Relaxed structures: Sc2Si2O7

Biaxial strain was applied to Sc2Si2O7 in the (111) plane. Positive strain is tensile. The atoms and the rest of the lattice relaxed, so that the only stress is the imposed one.

Sc2Si2O7 (Fd-3m), relaxed in r2SCAN+D3(BJ)-ATM:
{"group": "Fd-3m", "origin": 2, "cell": {"a": 9.269}, "sites": [["O", "8b", 0.125, 0.125, 0.625], ["O", "48f", 0.074, 0.375, 0.375], ["Sc", "16d", 0, 0, 0.5], ["Si", "16c", 0, 0, 0]]}

Sc2Si2O7 (Fd-3m), -1% biaxial strain in the (111) plane, relaxed in r2SCAN:
{"group": "R-3m", "cell": {"a": 6.501, "c": 16.209}, "sites": [["O", "6c", 0, 0, 0.124], ["O", "18h", 0.0671, 0.5335, 0.1081], ["O", "18h", 0.068, 0.534, 0.3576], ["Sc", "3a", 0, 0, 0], ["Sc", "9d", 0, 0.5, 0.5], ["Si", "3b", 0, 0, 0.5], ["Si", "9e", 0, 0.5, 0]]}

Sc2Si2O7 (Fd-3m), -1% biaxial strain in the (111) plane, relaxed in PBEsol:
{"group": "R-3m", "cell": {"a": 6.496, "c": 16.195}, "sites": [["O", "6c", 0, 0, 0.124], ["O", "18h", 0.066, 0.533, 0.1083], ["O", "18h", 0.0668, 0.5334, 0.3579], ["Sc", "3a", 0, 0, 0], ["Sc", "9d", 0, 0.5, 0.5], ["Si", "3b", 0, 0, 0.5], ["Si", "9e", 0, 0.5, 0]]}

Sc2Si2O7 (Fd-3m), -1% biaxial strain in the (111) plane, relaxed in r2SCAN+D3(BJ)-ATM:
{"group": "R-3m", "cell": {"a": 6.489, "c": 16.178}, "sites": [["O", "6c", 0, 0, 0.376], ["O", "18h", 0.067, 0.5335, 0.6081], ["O", "18h", 0.0679, 0.534, 0.8576], ["Sc", "3b", 0, 0, 0.5], ["Sc", "9e", 0, 0.5, 0], ["Si", "3a", 0, 0, 0], ["Si", "9d", 0, 0.5, 0.5]]}

Sc2Si2O7 (Fd-3m), -2% biaxial strain in the (111) plane, relaxed in r2SCAN:
{"group": "R-3m", "cell": {"a": 6.435, "c": 16.345}, "sites": [["O", "6c", 0, 0, 0.123], ["O", "18h", 0.066, 0.533, 0.1082], ["O", "18h", 0.0679, 0.5339, 0.3572], ["Sc", "3a", 0, 0, 0], ["Sc", "9d", 0, 0.5, 0.5], ["Si", "3b", 0, 0, 0.5], ["Si", "9e", 0, 0.5, 0]]}

Sc2Si2O7 (Fd-3m), -2% biaxial strain in the (111) plane, relaxed in PBEsol:
{"group": "R-3m", "cell": {"a": 6.431, "c": 16.33}, "sites": [["O", "6c", 0, 0, 0.123], ["O", "18h", 0.0651, 0.5325, 0.1084], ["O", "18h", 0.0666, 0.5333, 0.3576], ["Sc", "3a", 0, 0, 0], ["Sc", "9d", 0, 0.5, 0.5], ["Si", "3b", 0, 0, 0.5], ["Si", "9e", 0, 0.5, 0]]}

Sc2Si2O7 (Fd-3m), -2% biaxial strain in the (111) plane, relaxed in r2SCAN+D3(BJ)-ATM:
{"group": "R-3m", "cell": {"a": 6.423, "c": 16.312}, "sites": [["O", "6c", 0, 0, 0.377], ["O", "18h", 0.066, 0.533, 0.6082], ["O", "18h", 0.0678, 0.5339, 0.8572], ["Sc", "3b", 0, 0, 0.5], ["Sc", "9e", 0, 0.5, 0], ["Si", "3a", 0, 0, 0], ["Si", "9d", 0, 0.5, 0.5]]}

Sc2Si2O7 (Fd-3m), -3% biaxial strain in the (111) plane, relaxed in r2SCAN:
{"group": "R-3m", "cell": {"a": 6.369, "c": 16.495}, "sites": [["O", "6c", 0, 0, 0.1218], ["O", "18h", 0.0649, 0.5324, 0.1083], ["O", "18h", 0.0678, 0.5339, 0.3568], ["Sc", "3a", 0, 0, 0], ["Sc", "9d", 0, 0.5, 0.5], ["Si", "3b", 0, 0, 0.5], ["Si", "9e", 0, 0.5, 0]]}

Sc2Si2O7 (Fd-3m), -3% biaxial strain in the (111) plane, relaxed in PBEsol:
{"group": "R-3m", "cell": {"a": 6.365, "c": 16.472}, "sites": [["O", "6c", 0, 0, 0.1219], ["O", "18h", 0.0641, 0.532, 0.1084], ["O", "18h", 0.0664, 0.5332, 0.3573], ["Sc", "3a", 0, 0, 0], ["Sc", "9d", 0, 0.5, 0.5], ["Si", "3b", 0, 0, 0.5], ["Si", "9e", 0, 0.5, 0]]}

Sc2Si2O7 (Fd-3m), -3% biaxial strain in the (111) plane, relaxed in r2SCAN+D3(BJ)-ATM:
{"group": "R-3m", "cell": {"a": 6.358, "c": 16.459}, "sites": [["O", "6c", 0, 0, 0.1218], ["O", "18h", 0.0649, 0.5325, 0.1083], ["O", "18h", 0.0677, 0.5338, 0.3568], ["Sc", "3a", 0, 0, 0], ["Sc", "9d", 0, 0.5, 0.5], ["Si", "3b", 0, 0, 0.5], ["Si", "9e", 0, 0.5, 0]]}

Sc2Si2O7 (Fd-3m), -3% biaxial strain in the (111) plane, other dimensions held, relaxed in r2SCAN:
{"group": "R-3m", "cell": {"a": 6.369, "c": 16.084}, "sites": [["O", "6c", 0, 0, 0.1232], ["O", "18h", 0.0662, 0.5331, 0.1081], ["O", "18h", 0.0673, 0.5337, 0.3577], ["Sc", "3a", 0, 0, 0], ["Sc", "9d", 0, 0.5, 0.5], ["Si", "3b", 0, 0, 0.5], ["Si", "9e", 0, 0.5, 0]]}

Sc2Si2O7 (Fd-3m), -3% biaxial strain in the (111) plane, other dimensions held, relaxed in PBEsol:
{"group": "R-3m", "cell": {"a": 6.365, "c": 16.073}, "sites": [["O", "6c", 0, 0, 0.1232], ["O", "18h", 0.0652, 0.5326, 0.1083], ["O", "18h", 0.0661, 0.533, 0.3581], ["Sc", "3a", 0, 0, 0], ["Sc", "9d", 0, 0.5, 0.5], ["Si", "3b", 0, 0, 0.5], ["Si", "9e", 0, 0.5, 0]]}

Sc2Si2O7 (Fd-3m), -3% biaxial strain in the (111) plane, other dimensions held, relaxed in r2SCAN+D3(BJ)-ATM:
{"group": "R-3m", "cell": {"a": 6.358, "c": 16.055}, "sites": [["O", "6c", 0, 0, 0.1232], ["O", "18h", 0.0662, 0.5331, 0.1081], ["O", "18h", 0.0673, 0.5336, 0.3578], ["Sc", "3a", 0, 0, 0], ["Sc", "9d", 0, 0.5, 0.5], ["Si", "3b", 0, 0, 0.5], ["Si", "9e", 0, 0.5, 0]]}
